Relaxed structures: Ti3Sn

The amount of Pb in Ti3Sn was varied, by putting it in place of one Sn atom in cells of 24 and 16 atoms. In each cell the atoms and the lattice relaxed.

Ti3Sn (P63/mmc), relaxed in AM05 (VASP):
{"group": "P6_3/mmc", "cell": {"a": 5.834, "c": 4.697}, "sites": [["Sn", "2c", "1/3", "2/3", 0.25], ["Ti", "6h", 0.1642, 0.3284, 0.75]]}

Ti3Sn (P63/mmc), relaxed in r2SCAN+rVV10 (our DFT code):
{"group": "P6_3/mmc", "cell": {"a": 5.87, "c": 4.736}, "sites": [["Sn", "2c", "1/3", "2/3", 0.25], ["Ti", "6h", 0.1648, 0.3297, 0.75]]}

Ti3Sn (P63/mmc), relaxed in HISS (our DFT code):
{"group": "P6_3/mmc", "cell": {"a": 5.834, "c": 4.736}, "sites": [["Sn", "2c", "1/3", "2/3", 0.25], ["Ti", "6h", 0.1661, 0.3321, 0.75]]}

Pb substituting for Sn in Ti3Sn (P63/mmc), 16.7% Pb, relaxed in r2SCAN (our DFT code):
{"group": "R32", "cell": {"a": 10.216, "c": 14.277}, "sites": [["Pb", "3b", 0, 0, 0.5], ["Sn", "6c", 0, 0, 0.1665], ["Sn", "9d", 0, 0.666, 0], ["Ti", "9d", 0, 0.1681, 0], ["Ti", "9e", 0, 0.4985, 0.5], ["Ti", "18f", 0.0003, 0.1703, 0.6684], ["Ti", "18f", 0.0032, 0.4991, 0.833]]}

Pb substituting for Sn in Ti3Sn (P63/mmc), 16.7% Pb, relaxed in PBEsol (our DFT code):
{"group": "R32", "cell": {"a": 10.131, "c": 14.136}, "sites": [["Pb", "3b", 0, 0, 0.5], ["Sn", "6c", 0, 0, 0.1666], ["Sn", "9d", 0, 0.666, 0], ["Ti", "9d", 0, 0.1685, 0], ["Ti", "9e", 0, 0.4981, 0.5], ["Ti", "18f", 0.0003, 0.171, 0.6684], ["Ti", "18f", 0.003, 0.4984, 0.833]]}

Pb substituting for Sn in Ti3Sn (P63/mmc), 16.7% Pb, relaxed in r2SCAN+rVV10 (our DFT code):
{"group": "R32", "cell": {"a": 10.184, "c": 14.234}, "sites": [["Pb", "3b", 0, 0, 0.5], ["Sn", "6c", 0, 0, 0.1665], ["Sn", "9d", 0, 0.6661, 0], ["Ti", "9d", 0, 0.1679, 0], ["Ti", "9e", 0, 0.4986, 0.5], ["Ti", "18f", 0.0003, 0.17, 0.6683], ["Ti", "18f", 0.0028, 0.4992, 0.833]]}

Pb substituting for Sn in Ti3Sn (P63/mmc), 16.7% Pb, relaxed in HSE06 (our DFT code):
{"group": "R32", "cell": {"a": 10.171, "c": 14.242}, "sites": [["Pb", "3b", 0, 0, 0.5], ["Sn", "6c", 0, 0, 0.1663], ["Sn", "9d", 0, 0.6658, 0], ["Ti", "9d", 0, 0.1673, 0], ["Ti", "9e", 0, 0.4997, 0.5], ["Ti", "18f", 0.0002, 0.1695, 0.6687], ["Ti", "18f", 0.0036, 0.4997, 0.833]]}

Pb substituting for Sn in Ti3Sn (P63/mmc), 25% Pb, relaxed in r2SCAN (our DFT code):
{"group": "P-6m2", "cell": {"a": 5.903, "c": 9.526}, "sites": [["Pb", "1a", 0, 0, 0], ["Sn", "1b", 0, 0, 0.5], ["Sn", "2h", "1/3", "2/3", 0.2496], ["Ti", "3j", 0.5023, 0.0046, 0], ["Ti", "3k", 0.5019, 0.0037, 0.5], ["Ti", "6n", 0.3395, 0.1698, 0.2524]]}

Pb substituting for Sn in Ti3Sn (P63/mmc), 25% Pb, relaxed in PBEsol (our DFT code):
{"group": "P-6m2", "cell": {"a": 5.855, "c": 9.43}, "sites": [["Pb", "1a", 0, 0, 0], ["Sn", "1b", 0, 0, 0.5], ["Sn", "2h", "1/3", "2/3", 0.2496], ["Ti", "3j", 0.5029, 0.0058, 0], ["Ti", "3k", 0.5024, 0.0049, 0.5], ["Ti", "6n", 0.3409, 0.1704, 0.2524]]}

Pb substituting for Sn in Ti3Sn (P63/mmc), 25% Pb, relaxed in AM05 (VASP):
{"group": "P-6m2", "cell": {"a": 5.85, "c": 9.418}, "sites": [["Pb", "1a", 0, 0, 0], ["Sn", "1b", 0, 0, 0.5], ["Sn", "2h", "1/3", "2/3", 0.2497], ["Ti", "3j", 0.5027, 0.0055, 0], ["Ti", "3k", 0.5023, 0.0045, 0.5], ["Ti", "6n", 0.3405, 0.1703, 0.2524]]}

Pb substituting for Sn in Ti3Sn (P63/mmc), 25% Pb, relaxed in r2SCAN+rVV10 (our DFT code):
{"group": "P-6m2", "cell": {"a": 5.885, "c": 9.498}, "sites": [["Pb", "1a", 0, 0, 0], ["Sn", "1b", 0, 0, 0.5], ["Sn", "2h", "1/3", "2/3", 0.2496], ["Ti", "3j", 0.5022, 0.0044, 0], ["Ti", "3k", 0.5018, 0.0035, 0.5], ["Ti", "6n", 0.3392, 0.1696, 0.2524]]}

Pb substituting for Sn in Ti3Sn (P63/mmc), 25% Pb, relaxed in HSE06 (our DFT code):
{"group": "P-6m2", "cell": {"a": 5.876, "c": 9.504}, "sites": [["Pb", "1a", 0, 0, 0], ["Sn", "1b", 0, 0, 0.5], ["Sn", "2h", "1/3", "2/3", 0.2496], ["Ti", "3j", 0.5016, 0.0032, 0], ["Ti", "3k", 0.5012, 0.0025, 0.5], ["Ti", "6n", 0.3381, 0.169, 0.2527]]}

Pb substituting for Sn in Ti3Sn (P63/mmc), 25% Pb, relaxed in HISS (our DFT code):
{"group": "P-6m2", "cell": {"a": 5.846, "c": 9.512}, "sites": [["Pb", "1a", 0, 0, 0], ["Sn", "1b", 0, 0, 0.5], ["Sn", "2h", "1/3", "2/3", 0.2495], ["Ti", "3j", 0.5009, 0.0017, 0], ["Ti", "3k", 0.5008, 0.0015, 0.5], ["Ti", "6n", 0.3369, 0.1684, 0.2534]]}
